Relaxed structures: CuGaS2

In CuGaS2, one Ga atom in 8 was replaced by Pt or Au. All runs used one cell of 32 atoms, in which the atoms and the lattice relaxed.

Pt substituting for Ga in CuGaS2 (I-42d), 1 in 8, spin-polarized, relaxed in r2SCAN:
{"group": "I-4", "cell": {"a": 7.516, "c": 21.085}, "sites": [["Cu", "4e", 0, 0, 0.2535], ["Cu", "4f", 0, 0.5, 0.5023], ["Cu", "8g", 0.2468, 0.7518, 0.3755], ["Ga", "2a", 0, 0, 0], ["Ga", "2b", 0, 0, 0.5], ["Ga", "2c", 0, 0.5, 0.25], ["Ga", "8g", 0.2465, 0.2467, 0.3743], ["Pt", "2d", 0, 0.5, 0.75], ["S", "8g", 0.0004, 0.7505, 0.1877], ["S", "8g", 0.0006, 0.7471, 0.439], ["S", "8g", 0.001, 0.2487, 0.9365], ["S", "8g", 0.0034, 0.2447, 0.6863]]}

Pt substituting for Ga in CuGaS2 (I-42d), 1 in 8, spin-polarized, relaxed in PBEsol:
{"group": "I-4", "cell": {"a": 7.469, "c": 20.954}, "sites": [["Cu", "4e", 0, 0, 0.2526], ["Cu", "4f", 0, 0.5, 0.5022], ["Cu", "8g", 0.247, 0.7507, 0.3754], ["Ga", "2a", 0, 0, 0], ["Ga", "2b", 0, 0, 0.5], ["Ga", "2c", 0, 0.5, 0.25], ["Ga", "8g", 0.2453, 0.7535, 0.6261], ["Pt", "2d", 0, 0.5, 0.75], ["S", "8g", 0.0013, 0.7488, 0.9364], ["S", "8g", 0.0016, 0.2472, 0.1877], ["S", "8g", 0.0028, 0.7451, 0.4388], ["S", "8g", 0.0065, 0.2441, 0.6873]]}

Au substituting for Ga in CuGaS2 (I-42d), 1 in 8, spin-polarized, relaxed in r2SCAN:
{"group": "I-4", "cell": {"a": 7.513, "c": 21.269}, "sites": [["Au", "2d", 0, 0.5, 0.75], ["Cu", "4e", 0, 0, 0.2534], ["Cu", "4f", 0, 0.5, 0.5039], ["Cu", "8g", 0.2452, 0.7483, 0.3769], ["Ga", "2a", 0, 0, 0], ["Ga", "2b", 0, 0, 0.5], ["Ga", "2c", 0, 0.5, 0.25], ["Ga", "8g", 0.2449, 0.2471, 0.375], ["S", "8g", 0.0003, 0.2554, 0.4405], ["S", "8g", 0.0008, 0.7505, 0.1877], ["S", "8g", 0.0008, 0.2473, 0.9362], ["S", "8g", 0.0044, 0.2378, 0.683]]}

Au substituting for Ga in CuGaS2 (I-42d), 1 in 8, spin-polarized, relaxed in PBEsol:
{"group": "I-4", "cell": {"a": 7.458, "c": 21.173}, "sites": [["Au", "2d", 0, 0.5, 0.75], ["Cu", "4e", 0, 0, 0.2525], ["Cu", "4f", 0, 0.5, 0.5038], ["Cu", "8g", 0.2449, 0.7471, 0.3767], ["Ga", "2a", 0, 0, 0], ["Ga", "2b", 0, 0, 0.5], ["Ga", "2c", 0, 0.5, 0.25], ["Ga", "8g", 0.2454, 0.2463, 0.3747], ["S", "8g", 0.0013, 0.2471, 0.1877], ["S", "8g", 0.0015, 0.7426, 0.4402], ["S", "8g", 0.0018, 0.7503, 0.9361], ["S", "8g", 0.0072, 0.2374, 0.6838]]}
